Relaxed structures: Hg2ZnSTe2

One point defect at a time was put into Hg2ZnSTe2: S vacancy (next to 1 Hg and 3 Zn); Hg-on-Te antisite (site 3 of 4); Hg vacancy (site 1 of 4). The perfect cell has 36 atoms. Its lattice was held, and the atoms relaxed.

Hg2ZnSTe2 (Cm), relaxed in PBEsol:
{"group": "Cm", "cell": {"a": 14.475, "b": 4.339, "c": 12.294, "beta": 115.68}, "sites": [["Hg", "2a", 0.1819, 0.5, 0.8441], ["Hg", "2a", 0.3378, 0, 0.6899], ["Hg", "2a", 0.3515, 0, 0.1629], ["Hg", "2a", 0.4993, 0.5, 0.4915], ["S", "2a", 0.0025, 0.5, 0.1115], ["S", "2a", 0.3446, 0.5, 0.8161], ["Te", "2a", 0.003, 0.5, 0.6321], ["Te", "2a", 0.1558, 0, 0.9673], ["Te", "2a", 0.1685, 0, 0.4419], ["Te", "2a", 0.3204, 0.5, 0.2832], ["Zn", "2a", 0.1451, 0.5, 0.3041], ["Zn", "2a", 0.4895, 0.5, 0.0054]]}

A neutral S vacancy (next to 1 Hg and 3 Zn) in Hg2ZnSTe2 (Cm), 36-atom cell, relaxed in PBEsol:
35
Lattice="7.2376 -6.508 -0.0207 -7.2376 -6.508 0.0207 5.2958 0 -11.0944" pbc="T T T"
Zn 12.37 -6.508 -11.069
S 4.614 -11.008 -9.795
S 4.614 -2.008 -9.795
Hg 2.044 -10.727 -9.213
Hg 2.044 -2.289 -9.213
Hg 3.919 -6.508 -9.024
Te 1.273 -8.324 -8.191
Te 1.273 -4.692 -8.191
Te 8.418 -6.508 -7.916
Zn 5.917 -10.907 -7.747
Zn 5.917 -2.109 -7.747
Zn 5.917 -6.508 -7.215
Te 5.279 -8.801 -6.15
Te -1.812 -6.508 -6.13
Te 5.279 -4.215 -6.15
Hg 2.441 -8.814 -5.781
Hg 2.441 -4.202 -5.781
Hg -4.512 -6.508 -5.586
Te 1.919 -6.508 -4.237
Te 1.974 -10.869 -4.025
Te 1.974 -2.147 -4.025
Hg 6.479 -8.69 -3.557
Hg 6.479 -4.326 -3.557
Hg -0.672 -6.508 -3.281
S 5.976 -6.508 -2.082
S -1.404 -8.749 -2.045
Hg 3.488 -6.508 -2.023
S -1.404 -4.267 -2.045
Hg -3.94 -8.647 -1.527
Hg -3.94 -4.369 -1.527
Te 2.306 -8.54 -0.408
Te 2.306 -4.476 -0.408
Zn -0.131 -9.405 -0.257
Zn -0.131 -3.611 -0.257
Te -4.752 -6.508 -0.025

A neutral Hg-on-Te antisite (site 3 of 4) in Hg2ZnSTe2 (Cm), 36-atom cell, relaxed in PBEsol:
36
Lattice="7.2376 -6.508 -0.0207 -7.2376 -6.508 0.0207 5.2958 0 -11.0944" pbc="T T T"
Zn 12.385 -6.508 -11.063
Zn 5.1 -8.636 -11.044
Zn 5.1 -4.38 -11.044
S 4.473 -6.508 -9.951
S 4.826 -10.862 -9.85
S 4.826 -2.154 -9.85
Hg 2.015 -6.508 -9.216
Hg 2.455 -10.695 -9.065
Hg 2.455 -2.321 -9.065
Hg 7.731 -6.508 -8.627
Zn 5.341 -6.508 -7.765
Zn 5.807 -10.787 -7.691
Te 1.221 -8.697 -7.691
Te 1.221 -4.319 -7.691
Zn 5.807 -2.23 -7.691
Hg 10.03 -6.508 -6.969
Te 5.374 -8.636 -6.192
Te -1.701 -6.508 -6.156
Te 5.374 -4.381 -6.192
Hg 2.745 -8.754 -5.287
Hg 2.745 -4.262 -5.287
Te 2.122 -11.221 -4.284
Te 2.122 -1.795 -4.284
Te 1.984 -6.508 -3.906
Hg -0.456 -10.841 -3.372
Hg -0.764 -6.508 -3.363
Hg -0.456 -2.175 -3.372
S -1.273 -8.738 -2.042
S 5.994 -6.508 -2.031
S -1.273 -4.278 -2.042
Hg -3.859 -8.753 -1.804
Hg -3.859 -4.263 -1.804
Hg 3.518 -6.508 -1.585
Te -4.803 -6.508 -0.409
Te 2.484 -8.677 -0.167
Te 2.484 -4.339 -0.167

A neutral Hg vacancy (site 1 of 4) in Hg2ZnSTe2 (Cm), 36-atom cell, relaxed in PBEsol:
35
Lattice="7.2376 -6.508 -0.0207 -7.2376 -6.508 0.0207 5.2958 0 -11.0944" pbc="T T T"
Zn 5.074 -8.541 -10.964
Te 0.607 -6.508 -11.044
Zn 12.42 -6.508 -11.03
Zn 5.074 -4.475 -10.964
S 4.714 -10.796 -9.829
S 4.648 -6.508 -9.816
S 4.714 -2.22 -9.829
Hg 2.224 -10.686 -9.235
Hg 2.224 -2.33 -9.235
Te 1.215 -8.313 -8.147
Te 1.215 -4.703 -8.147
Te 8.475 -6.508 -8.012
Zn 5.797 -6.508 -7.817
Zn 5.857 -10.831 -7.738
Zn 5.857 -2.185 -7.738
Te 5.414 -8.668 -6.206
Te -1.874 -6.508 -6.166
Te 5.414 -4.348 -6.206
Hg 2.647 -8.638 -5.791
Hg 2.647 -4.378 -5.791
Hg 9.878 -6.508 -5.643
Te 1.997 -10.799 -4.094
Te 2.027 -6.508 -4.071
Te 1.997 -2.217 -4.094
Hg -0.713 -6.508 -3.482
Hg -0.718 -10.767 -3.43
Hg -0.718 -2.249 -3.43
S 6.056 -6.508 -2.055
S -1.304 -8.64 -2.011
S -1.304 -4.376 -2.011
Hg 3.574 -6.508 -1.713
Hg -3.837 -8.553 -1.648
Hg -3.837 -4.463 -1.648
Te 2.424 -8.679 -0.396
Te 2.424 -4.337 -0.396
